Orthorhombic Ag5Si from first principles

This crystal was modelled from Cu5Si (Amm2) by replacing Cu by Ag.

How was it computed?
VASP relaxed the cell in r2SCAN, with PBE PAW potentials (Si, Ag), a 500 eV cutoff, Gaussian smearing of 0.1 eV. A copy was also relaxed with PBEsol (VASP) and the machine-learned potential PET-MAD-S 1.6.

Computing times, on virtual CPUs of a shared AMD EPYC server
Method | k-points | One run
r2SCAN (VASP) | 15×10×15 | not given
r2SCAN (GPAW) | 15×10×15 | 44 min on 8 CPUs
PBEsol (VASP) | 15×10×15 | not given
PET-MAD-S 1.6 | n/a | under 1 s on 1 CPU
One run is the wall time to compute the 6-atom cell from scratch, at fixed geometry with those k-points, plus any analysis of its bands, orbitals and charges, which differs between methods.

The density of states is a broadened average over interpolated bands, and can be 20% or more from the value at the Fermi level itself.

What does the calculation predict?
Formation energy (eV/atom): r2SCAN gives 0.152, PBEsol gives 0.083, PET-MAD-S 1.6 gives 0.152
Volume per atom (Å³): r2SCAN gives 16.92, PBEsol gives 16.29, PET-MAD-S 1.6 gives 16.90
Bulk modulus (GPa): PET-MAD-S 1.6 gives 92
Density of states at E_F (states/eV per atom): r2SCAN gives 0.26, PBEsol gives 0.28

It has no band gap in r2SCAN, and the states at the Fermi level are mainly Ag d and Ag p.

What has been measured?
A sample of this composition has been made, with a cell that fits P63/mmc (Klement, 1965).

What is known of its stability?
At 0 K, PET-MAD-S 1.6 finds it unstable, with imaginary vibration in a supercell of 48 atoms (down to 169i cm⁻¹). In r2SCAN it is unstable against its elements.

Where are the atoms?
Orthorhombic, Amm2 (No. 38), with a = 4.669 Å, b = 2.888 Å, c = 15.057 Å
Si 2b (1/2, 0, 0.2150)
Ag 2a (0, 0, 0.9901), 2a (0, 0, 0.6604), 2a (0, 0, 0.3232), 2b (1/2, 0, 0.8794), 2b (1/2, 0, 0.5519)